Relaxed structures: IrSn

In IrSn, every Ir atom was replaced by Ni, Ru or Rh. Each began in the structure of IrSn, and the atoms and the lattice relaxed within its symmetry.

IrSn (P63/mmc), relaxed in SCAN (VASP):
{"group": "P6_3/mmc", "cell": {"a": 3.985, "c": 5.508}, "sites": [["Ir", "2a", 0, 0, 0], ["Sn", "2c", "1/3", "2/3", 0.25]]}

IrSn (P63/mmc), relaxed in optB88-vdW (SIESTA):
{"group": "P6_3/mmc", "cell": {"a": 4.058, "c": 5.678}, "sites": [["Ir", "2a", 0, 0, 0], ["Sn", "2c", "1/3", "2/3", 0.25]]}

NiSn (P63/mmc), relaxed in HISS (our DFT code):
{"group": "P6_3/mmc", "cell": {"a": 3.894, "c": 5.069}, "sites": [["Ni", "2a", 0, 0, 0], ["Sn", "2c", "1/3", "2/3", 0.25]]}

NiSn (P63/mmc), relaxed in optB88-vdW (SIESTA):
{"group": "P6_3/mmc", "cell": {"a": 4.013, "c": 5.089}, "sites": [["Ni", "2a", 0, 0, 0], ["Sn", "2c", "1/3", "2/3", 0.25]]}

RuSn (P63/mmc), relaxed in r2SCAN (our DFT code):
{"group": "P6_3/mmc", "cell": {"a": 4.186, "c": 5.16}, "sites": [["Ru", "2a", 0, 0, 0], ["Sn", "2c", "1/3", "2/3", 0.25]]}

RuSn (P63/mmc), relaxed in PBEsol (our DFT code):
{"group": "P6_3/mmc", "cell": {"a": 4.159, "c": 5.141}, "sites": [["Ru", "2a", 0, 0, 0], ["Sn", "2c", "1/3", "2/3", 0.25]]}

RuSn (P63/mmc), relaxed in BEEF-vdW (VASP):
{"group": "P6_3/mmc", "cell": {"a": 4.234, "c": 5.238}, "sites": [["Ru", "2a", 0, 0, 0], ["Sn", "2c", "1/3", "2/3", 0.25]]}

RuSn (P63/mmc), relaxed in SCAN (VASP):
{"group": "P6_3/mmc", "cell": {"a": 4.189, "c": 5.103}, "sites": [["Ru", "2a", 0, 0, 0], ["Sn", "2c", "1/3", "2/3", 0.25]]}

RuSn (P63/mmc), relaxed in HSE06 (our DFT code):
{"group": "P6_3/mmc", "cell": {"a": 4.19, "c": 5.093}, "sites": [["Ru", "2a", 0, 0, 0], ["Sn", "2c", "1/3", "2/3", 0.25]]}

RuSn (P63/mmc), relaxed in HISS (our DFT code):
{"group": "P6_3/mmc", "cell": {"a": 4.212, "c": 5.026}, "sites": [["Ru", "2a", 0, 0, 0], ["Sn", "2c", "1/3", "2/3", 0.25]]}

RuSn (P63/mmc), relaxed in optB88-vdW (SIESTA):
{"group": "P6_3/mmc", "cell": {"a": 4.27, "c": 5.19}, "sites": [["Ru", "2a", 0, 0, 0], ["Sn", "2c", "1/3", "2/3", 0.25]]}

RhSn (P63/mmc), relaxed in BEEF-vdW (VASP):
{"group": "P6_3/mmc", "cell": {"a": 3.972, "c": 5.834}, "sites": [["Rh", "2a", 0, 0, 0], ["Sn", "2c", "1/3", "2/3", 0.25]]}

RhSn (P63/mmc), relaxed in HISS (our DFT code):
{"group": "P6_3/mmc", "cell": {"a": 3.865, "c": 5.747}, "sites": [["Rh", "2a", 0, 0, 0], ["Sn", "2c", "1/3", "2/3", 0.25]]}

RhSn (P63/mmc), relaxed in optB88-vdW (SIESTA):
{"group": "P6_3/mmc", "cell": {"a": 3.99, "c": 5.807}, "sites": [["Rh", "2a", 0, 0, 0], ["Sn", "2c", "1/3", "2/3", 0.25]]}

NiSn (P63/mmc), held on the lattice of IrSn, spin-polarized, relaxed in r2SCAN (our DFT code):
{"group": "P6_3/mmc", "cell": {"a": 3.989, "c": 5.635}, "sites": [["Ni", "2a", 0, 0, 0], ["Sn", "2c", "1/3", "2/3", 0.25]]}

NiSn (P63/mmc), held on the lattice of IrSn, spin-polarized, relaxed in PBEsol (our DFT code):
{"group": "P6_3/mmc", "cell": {"a": 3.98, "c": 5.594}, "sites": [["Ni", "2a", 0, 0, 0], ["Sn", "2c", "1/3", "2/3", 0.25]]}

NiSn (P63/mmc), held on the lattice of IrSn, spin-polarized, relaxed in BEEF-vdW (VASP):
{"group": "P6_3/mmc", "cell": {"a": 4.043, "c": 5.712}, "sites": [["Ni", "2a", 0, 0, 0], ["Sn", "2c", "1/3", "2/3", 0.25]]}

NiSn (P63/mmc), held on the lattice of IrSn, spin-polarized, relaxed in SCAN (VASP):
{"group": "P6_3/mmc", "cell": {"a": 3.984, "c": 5.509}, "sites": [["Ni", "2a", 0, 0, 0], ["Sn", "2c", "1/3", "2/3", 0.25]]}

NiSn (P63/mmc), held on the lattice of IrSn, spin-polarized, relaxed in HSE06 (our DFT code):
{"group": "P6_3/mmc", "cell": {"a": 3.961, "c": 5.653}, "sites": [["Ni", "2a", 0, 0, 0], ["Sn", "2c", "1/3", "2/3", 0.25]]}

NiSn (P63/mmc), held on the lattice of IrSn, spin-polarized, relaxed in optB88-vdW (SIESTA):
{"group": "P6_3/mmc", "cell": {"a": 4.058, "c": 5.678}, "sites": [["Ni", "2a", 0, 0, 0], ["Sn", "2c", "1/3", "2/3", 0.25]]}
